Relaxed structures: Cd3ZnS4

One point defect at a time was put into Cd3ZnS4: Cd vacancy; Cd interstitial. The perfect cell has 32 atoms. Its lattice was held, and the atoms relaxed.

A neutral Cd vacancy in Cd3ZnS4 (P-43m), 32-atom cell, spin-polarized, relaxed in r2SCAN (VASP):
{"group": "I-42m", "cell": {"a": 11.513, "c": 11.513}, "sites": [["Cd", "2a", 0, 0, 0], ["Cd", "4c", 0, 0.5, 0], ["Cd", "16j", 0.0021, 0.2454, 0.7413], ["S", "8i", 0.1289, 0.1289, 0.607], ["S", "8i", 0.1309, 0.1309, 0.1216], ["S", "16j", 0.1294, 0.3651, 0.8805], ["Zn", "8i", 0.2498, 0.2498, 0.0024]]}

A neutral Cd vacancy in Cd3ZnS4 (P-43m), 32-atom cell, spin-polarized, relaxed in PBE (Quantum ESPRESSO):
{"group": "I-42m", "cell": {"a": 11.615, "c": 11.615}, "sites": [["Cd", "2a", 0, 0, 0], ["Cd", "4c", 0, 0.5, 0], ["Cd", "16j", 0.0024, 0.2458, 0.7422], ["S", "8i", 0.1297, 0.1297, 0.6091], ["S", "8i", 0.1305, 0.1305, 0.1217], ["S", "16j", 0.1297, 0.366, 0.8806], ["Zn", "8i", 0.2499, 0.2499, 0.0024]]}

A neutral Cd interstitial in Cd3ZnS4 (P-43m), 32-atom cell, relaxed in r2SCAN (VASP):
{"group": "I-43m", "cell": {"a": 11.513}, "sites": [["Cd", "2a", 0, 0, 0], ["Cd", "12d", 0, 0.25, 0.5], ["Cd", "12e", 0, 0, 0.2537], ["S", "8c", 0.1423, 0.1423, 0.1423], ["S", "24g", 0.1302, 0.1302, 0.631], ["Zn", "8c", 0.2424, 0.2424, 0.7576]]}

A neutral Cd interstitial in Cd3ZnS4 (P-43m), 32-atom cell, relaxed in PBE (Quantum ESPRESSO):
{"group": "I-43m", "cell": {"a": 11.615}, "sites": [["Cd", "2a", 0, 0, 0], ["Cd", "12d", 0, 0.25, 0.5], ["Cd", "12e", 0, 0, 0.2547], ["S", "8c", 0.1412, 0.1412, 0.1412], ["S", "24g", 0.1302, 0.1302, 0.6305], ["Zn", "8c", 0.243, 0.243, 0.757]]}
